Relaxed structures: ZrTe2

In ZrTe2, one Zr atom in 9 was replaced by Mo or Ag. All runs used one cell of 27 atoms, in which the atoms and the lattice relaxed.

ZrTe2 (P-3m1), relaxed in rVV10 (our DFT code):
{"group": "P-3m1", "cell": {"a": 4.015, "c": 6.745}, "sites": [["Te", "2d", "1/3", "2/3", 0.2674], ["Zr", "1a", 0, 0, 0]]}

ZrTe2 (P-3m1), relaxed in r2SCAN+rVV10 (VASP):
{"group": "P-3m1", "cell": {"a": 3.995, "c": 6.748}, "sites": [["Te", "2d", "1/3", "2/3", 0.2625], ["Zr", "1a", 0, 0, 0]]}

Mo substituting for Zr in ZrTe2 (P-3m1), 1 in 9, spin-polarized, relaxed in rVV10 (our DFT code):
{"group": "R-3m", "cell": {"a": 11.947, "c": 20.244}, "sites": [["Mo", "3a", 0, 0, 0], ["Te", "18h", 0.1077, 0.2153, 0.0888], ["Te", "18h", 0.1095, 0.5547, 0.0893], ["Te", "18h", 0.111, 0.5555, 0.4227], ["Zr", "6c", 0, 0, 0.335], ["Zr", "18f", 0, 0.3288, 0]]}

Mo substituting for Zr in ZrTe2 (P-3m1), 1 in 9, spin-polarized, relaxed in r2SCAN+rVV10 (VASP):
{"group": "R-3m", "cell": {"a": 11.892, "c": 20.249}, "sites": [["Mo", "3a", 0, 0, 0], ["Te", "18h", 0.1079, 0.2158, 0.0873], ["Te", "18h", 0.1097, 0.5549, 0.0876], ["Te", "18h", 0.1109, 0.5555, 0.4212], ["Zr", "6c", 0, 0, 0.3347], ["Zr", "18f", 0, 0.329, 0]]}

Ag substituting for Zr in ZrTe2 (P-3m1), 1 in 9, relaxed in rVV10 (our DFT code):
{"group": "R-3m", "cell": {"a": 12.093, "c": 20.024}, "sites": [["Ag", "3a", 0, 0, 0], ["Te", "18h", 0.1059, 0.5529, 0.7556], ["Te", "18h", 0.1107, 0.2213, 0.4234], ["Te", "18h", 0.1109, 0.2219, 0.7563], ["Zr", "6c", 0, 0, 0.3335], ["Zr", "18f", 0, 0.3327, 0]]}

Ag substituting for Zr in ZrTe2 (P-3m1), 1 in 9, relaxed in r2SCAN+rVV10 (VASP):
{"group": "R-3m", "cell": {"a": 11.989, "c": 20.028}, "sites": [["Ag", "3a", 0, 0, 0], ["Te", "18h", 0.1074, 0.5537, 0.7538], ["Te", "18h", 0.1106, 0.2213, 0.4223], ["Te", "18h", 0.1109, 0.2218, 0.755], ["Zr", "6c", 0, 0, 0.3335], ["Zr", "18f", 0, 0.3327, 0]]}
